Zr2GeSnO8 (I-4)

Zr2GeSnO8 was derived from Zr2GeSiO8 (I-4; itself made from ZrSiO4 by substitution) by replacing Si by Sn.

We optimised the atoms and lattice with plane-wave r2SCAN in our DFT code, keeping the symmetry. We then ran the hybrid HSE06 (VASP) on the result. For comparison we relaxed it with PBEsol (our DFT code).

Computing times, on virtual CPUs of a shared AMD EPYC server
Method | k-points | One run
r2SCAN (our DFT code) | 6×6×6 | 60 s on 1 CPU
PBEsol (our DFT code) | 6×6×6 | 30 s on 1 CPU
r2SCAN+rVV10 (our DFT code) | 6×6×6 | 39 s on 1 CPU
HSE06 (VASP) | 3×3×3 | not given
DD-RSH-CAM (our DFT code) | 3×3×3 | 70 s on 1 CPU
HSE06+BSE (VASP) | 5×5×5 | not given
One run is the wall time to compute the 12-atom cell from scratch, at fixed geometry with those k-points, plus any analysis of its bands, orbitals and charges, which differs between methods. One run of DD-RSH-CAM (our DFT code) leaves out the run for its permittivity. The time of a method with +BSE in its name includes its semilocal bands and screening, but not the run whose gap it borrows.

A machine-learned potential finds that this structure, once disturbed, distorts and gains at least 5 meV per atom.

The crystal is tetragonal (I-4). Its primitive cell in extended XYZ format, in Å:
12
Lattice="0 -4.9908 0 -4.9908 0 0 2.4954 -2.4954 -5.2981" pbc="T T T"
O -1.313 -4.02 -3.553
O -0.94 -3.517 -0.928
O -4.051 -1.474 -0.928
O 1.313 -5.962 -3.553
O -1.022 -6.546 -4.37
O -3.466 -3.809 -1.745
O -1.524 -1.182 -1.745
O 1.022 -3.435 -4.37
Sn 0 0 0
Ge -2.495 -4.991 -2.649
Zr -2.495 -2.495 0
Zr 0 -2.495 -2.649

Zr has 8 O at 2.08 to 2.39 Å; Sn has 8 O at 1.98 to 2.60 Å; Ge has 4 O at 1.78 Å.

Property | Method and value
Band gap (eV) | r2SCAN gives 4.29, HSE06 gives 5.42, PBEsol gives 3.50
Formation energy (eV/atom) | r2SCAN gives −2.767, PBEsol gives −2.606
Volume per atom (Å³) | r2SCAN gives 11.00, PBEsol gives 10.91
Mean static permittivity | PBEsol gives 31.6
Harmonic-mean electron mass (m_e) | PBEsol gives 0.595
Mean electronic permittivity | PBEsol gives 5.13

In r2SCAN the gap is indirect; the valence edge is mainly O p. Excitons were added by the Bethe-Salpeter equation (HSE06+BSE, in VASP), on PBEsol bands moved rigidly to the gap of HSE06. In tests, such excitons' binding energies lay up to 35% above those of published calculations. The ions are held still. In a polar crystal their screening weakens the real binding, at times severalfold if it is well under 1 eV. The equation's k-mesh and limited bands can put its refractive index 5% off, or 10% near the absorption edge. HSE06's gap is often 1 to 3 eV too narrow in a wide-gap crystal, and about 1 eV in a thin film, which puts the excitons too low by as much, and an index up to 15% too high. In HSE06+BSE, the lowest direct exciton's binding energy is 0.58 eV, the lowest bright exciton's energy is 4.92 eV and the mean refractive index at 589 nm is 2.22. The binding energy counts from the smallest direct gap, and that exciton is bright.

At 0 K, PBEsol finds it unstable against strain.